Relaxed structures: LiSeS7

In LiSeS7, every Li atom was replaced by Na or K. Each began in the structure of LiSeS7, and the atoms and the lattice relaxed within its symmetry.

LiSeS7 (Cm), relaxed in vdW-DF3-opt2 (Quantum ESPRESSO):
{"group": "Cm", "cell": {"a": 10.353, "b": 7.63, "c": 5.236, "beta": 113.88}, "sites": [["Li", "2a", 0.0008, 0, 0.0013], ["S", "2a", 0.1593, 0.5, 0.2962], ["S", "2a", 0.2356, 0.5, 0.6965], ["S", "2a", 0.2585, 0, 0.2916], ["S", "4b", 0.0463, 0.2371, 0.6992], ["S", "4b", 0.4565, 0.2638, 0.2966], ["Se", "2a", 0.3403, 0, 0.7229]]}

LiSeS7 (Cm), relaxed in LDA (GPAW):
{"group": "Cm", "cell": {"a": 10.108, "b": 7.484, "c": 5.088, "beta": 113.96}, "sites": [["Li", "2a", 0.0002, 0, 0.9995], ["S", "2a", 0.1555, 0.5, 0.2896], ["S", "2a", 0.2348, 0.5, 0.6983], ["S", "2a", 0.259, 0, 0.2898], ["S", "4b", 0.0485, 0.2376, 0.7035], ["S", "4b", 0.4559, 0.2622, 0.2928], ["Se", "2a", 0.3417, 0, 0.7301]]}

LiSeS7 (Cm), relaxed in vdW-DF2 (SIESTA):
{"group": "Cm", "cell": {"a": 10.838, "b": 8.084, "c": 5.464, "beta": 113.89}, "sites": [["Li", "2a", 0.0007, 0, 0.0029], ["S", "2a", 0.1652, 0.5, 0.3058], ["S", "2a", 0.237, 0.5, 0.7005], ["S", "2a", 0.2567, 0, 0.2861], ["S", "4b", 0.0451, 0.2329, 0.6964], ["S", "4b", 0.4577, 0.2674, 0.2988], ["Se", "2a", 0.3348, 0, 0.7144]]}

KSeS7 (Cm), unstable to distortion according to a learned potential, relaxed in vdW-DF3-opt2 (Quantum ESPRESSO):
{"group": "Cm", "cell": {"a": 9.63, "b": 9.447, "c": 5.257, "beta": 92.18}, "sites": [["K", "2a", 0.0087, 0, 0.9879], ["S", "2a", 0.2187, 0.5, 0.6817], ["S", "2a", 0.2855, 0, 0.3313], ["S", "2a", 0.3002, 0, 0.6967], ["S", "4b", 0.0019, 0.2891, 0.6867], ["S", "4b", 0.4889, 0.2132, 0.3207], ["Se", "2a", 0.2054, 0.5, 0.2876]]}

KSeS7 (Cm), unstable to distortion according to a learned potential, relaxed in LDA (GPAW):
{"group": "Cm", "cell": {"a": 9.433, "b": 9.287, "c": 5.062, "beta": 91.87}, "sites": [["K", "2a", 0.0086, 0, 0.986], ["S", "2a", 0.2156, 0.5, 0.6905], ["S", "2a", 0.2878, 0, 0.3235], ["S", "2a", 0.3015, 0, 0.6997], ["S", "4b", 0.0005, 0.2907, 0.6924], ["S", "4b", 0.4897, 0.2128, 0.3155], ["Se", "2a", 0.2061, 0.5, 0.2846]]}

KSeS7 (Cm), unstable to distortion according to a learned potential, relaxed in r2SCAN+D3(BJ) (our DFT code):
{"group": "Cm", "cell": {"a": 9.645, "b": 9.434, "c": 5.293, "beta": 91.96}, "sites": [["K", "2a", 0.0083, 0, 0.9894], ["S", "2a", 0.2184, 0.5, 0.6809], ["S", "2a", 0.2873, 0, 0.3312], ["S", "2a", 0.2994, 0, 0.6901], ["S", "4b", 0.4903, 0.2116, 0.3238], ["S", "4b", 0.4999, 0.21, 0.6834], ["Se", "2a", 0.2063, 0.5, 0.2942]]}

KSeS7 (Cm), unstable to distortion according to a learned potential, relaxed in HSE06+D3(BJ) (our DFT code):
{"group": "Cm", "cell": {"a": 9.507, "b": 9.231, "c": 5.24, "beta": 91.4}, "sites": [["K", "2a", 0.0097, 0, 0.9883], ["S", "2a", 0.2179, 0.5, 0.6888], ["S", "2a", 0.2898, 0, 0.3235], ["S", "2a", 0.2987, 0, 0.6835], ["S", "4b", 0.4923, 0.2105, 0.3234], ["S", "4b", 0.4949, 0.2081, 0.6845], ["Se", "2a", 0.2094, 0.5, 0.3003]]}

KSeS7 (Cm), unstable to distortion according to a learned potential, relaxed in vdW-DF2 (SIESTA):
{"group": "Cm", "cell": {"a": 10.019, "b": 9.778, "c": 5.45, "beta": 92.38}, "sites": [["K", "2a", 0.0106, 0, 0.9871], ["S", "2a", 0.2219, 0.5, 0.6852], ["S", "2a", 0.2822, 0, 0.329], ["S", "2a", 0.2943, 0, 0.6924], ["S", "4b", 0.0012, 0.2848, 0.6857], ["S", "4b", 0.4883, 0.2183, 0.3219], ["Se", "2a", 0.2121, 0.5, 0.291]]}
